Relaxed structures: Hf2TiSe6

In Hf2TiSe6, every Ti atom was replaced by Mo or Sn. Each began in the structure of Hf2TiSe6, and the atoms and the lattice relaxed within its symmetry.

Hf2TiSe6 (C2/m), relaxed in r2SCAN+rVV10 (VASP):
{"group": "C2/m", "cell": {"a": 16.466, "b": 3.694, "c": 7.653, "beta": 105.94}, "sites": [["Hf", "4i", 0.1646, 0.5, 0.331], ["Se", "4i", 0.002, 0.5, 0.7649], ["Se", "4i", 0.1623, 0, 0.0813], ["Se", "4i", 0.1664, 0, 0.5819], ["Ti", "2a", 0, 0, 0]]}

Hf2TiSe6 (C2/m), relaxed in rev-vdW-DF2 (VASP):
{"group": "C2/m", "cell": {"a": 16.416, "b": 3.671, "c": 7.617, "beta": 106.1}, "sites": [["Hf", "4i", 0.1644, 0.5, 0.3307], ["Se", "4i", 0.0031, 0.5, 0.7621], ["Se", "4i", 0.1632, 0, 0.0777], ["Se", "4i", 0.1655, 0, 0.5854], ["Ti", "2a", 0, 0, 0]]}

Hf2MoSe6 (C2/m), spin-polarized, unstable to distortion according to a learned potential, relaxed in rev-vdW-DF2 (VASP):
{"group": "C2/m", "cell": {"a": 16.373, "b": 3.577, "c": 7.614, "beta": 107.92}, "sites": [["Hf", "4i", 0.1617, 0.5, 0.3235], ["Mo", "2a", 0, 0, 0], ["Se", "4i", 0.0064, 0.5, 0.7572], ["Se", "4i", 0.165, 0, 0.5842], ["Se", "4i", 0.1657, 0, 0.0714]]}

Hf2SnSe6 (C2/m), relaxed in r2SCAN+rVV10 (VASP):
{"group": "C2/m", "cell": {"a": 16.863, "b": 3.772, "c": 7.682, "beta": 104.59}, "sites": [["Hf", "4i", 0.1725, 0.5, 0.3287], ["Se", "4i", 0.005, 0.5, 0.252], ["Se", "4i", 0.1659, 0, 0.5734], ["Se", "4i", 0.1689, 0, 0.0841], ["Sn", "2a", 0, 0, 0]]}

Hf2SnSe6 (C2/m), relaxed in rev-vdW-DF2 (VASP):
{"group": "C2/m", "cell": {"a": 16.847, "b": 3.774, "c": 7.647, "beta": 104.25}, "sites": [["Hf", "4i", 0.1738, 0.5, 0.328], ["Se", "4i", 0.0057, 0.5, 0.2576], ["Se", "4i", 0.1644, 0, 0.5744], ["Se", "4i", 0.1708, 0, 0.0819], ["Sn", "2a", 0, 0, 0]]}

Hf2SnSe6 (C2/m), held on the lattice of Hf2TiSe6, relaxed in r2SCAN+rVV10 (VASP):
{"group": "C2/m", "cell": {"a": 16.481, "b": 3.694, "c": 7.646, "beta": 105.95}, "sites": [["Hf", "4i", 0.1713, 0.5, 0.3291], ["Se", "4i", 0.0015, 0.5, 0.2529], ["Se", "4i", 0.1633, 0, 0.5745], ["Se", "4i", 0.1715, 0, 0.0832], ["Sn", "2a", 0, 0, 0]]}

Hf2SnSe6 (C2/m), held on the lattice of Hf2TiSe6, relaxed in rev-vdW-DF2 (VASP):
{"group": "C2/m", "cell": {"a": 16.423, "b": 3.671, "c": 7.613, "beta": 106.1}, "sites": [["Hf", "4i", 0.1718, 0.5, 0.3294], ["Se", "4i", 0.0012, 0.5, 0.2586], ["Se", "4i", 0.1617, 0, 0.5771], ["Se", "4i", 0.1736, 0, 0.0812], ["Sn", "2a", 0, 0, 0]]}
